Relaxed structures: Sn3N4

One point defect at a time was put into Sn3N4: N vacancy (site 2 of 2); Sn vacancy. The perfect cell has 28 atoms. Its lattice was held, and the atoms relaxed.

A neutral N vacancy (site 2 of 2) in Sn3N4 (P63/m), 28-atom cell, spin-polarized, relaxed in PBE (VASP):
27
Lattice="0 0 6.9427 8.9412 0 0 4.4706 7.7433 0" pbc="T T T"
N 4.497 2.609 0.837
Sn 6.014 1.226 0.868
Sn 2.557 1.945 0.866
N 7.596 2.581 0.867
Sn 4.909 4.643 0.927
N 11.816 5.228 0.892
N 7.425 7.626 0.89
N 6.17 0.131 2.604
N 1.552 2.386 2.604
Sn 8.561 3.102 2.604
N 8.851 5.134 2.604
Sn 10.806 5.805 2.604
Sn 7.279 6.461 2.604
Sn 6.014 1.226 4.339
Sn 2.557 1.945 4.341
N 7.596 2.581 4.34
Sn 4.909 4.643 4.28
N 11.816 5.228 4.315
N 7.425 7.626 4.317
N 4.497 2.609 4.37
N 6.107 0.127 6.075
N 1.539 2.386 6.075
Sn 8.552 3.162 6.075
N 8.943 5.171 6.075
N 5.702 5.309 6.075
Sn 10.895 5.816 6.075
Sn 7.388 6.514 6.075

A neutral Sn vacancy in Sn3N4 (P63/m), 28-atom cell, spin-polarized, relaxed in PBE (VASP):
27
Lattice="0 0 6.9427 8.9412 0 0 4.4706 7.7433 0" pbc="T T T"
N 3.444 0.061 0.768
Sn 5.684 1.141 0.894
Sn 2.39 1.873 0.93
N 7.335 2.577 0.859
N 4.306 2.678 0.891
Sn 4.943 4.633 0.912
N 11.963 5.467 0.904
N 8.997 5.106 2.206
N 6.236 0.193 2.632
Sn 8.232 3.203 2.613
N 6.068 4.866 2.636
Sn 10.892 5.882 2.616
N 10.231 2.263 2.653
N 11.911 5.384 4.339
Sn 5.744 1.17 4.362
Sn 2.4 1.879 4.375
N 7.362 2.623 4.39
N 4.325 2.666 4.43
Sn 4.935 4.632 4.353
N 3.422 0.044 4.523
N 6.137 0.129 6.094
N 1.35 2.223 6.122
Sn 8.399 3.072 6.11
N 9.001 5.071 6.061
N 5.788 5.357 6.104
Sn 10.942 5.819 6.099
Sn 7.523 6.513 6.133
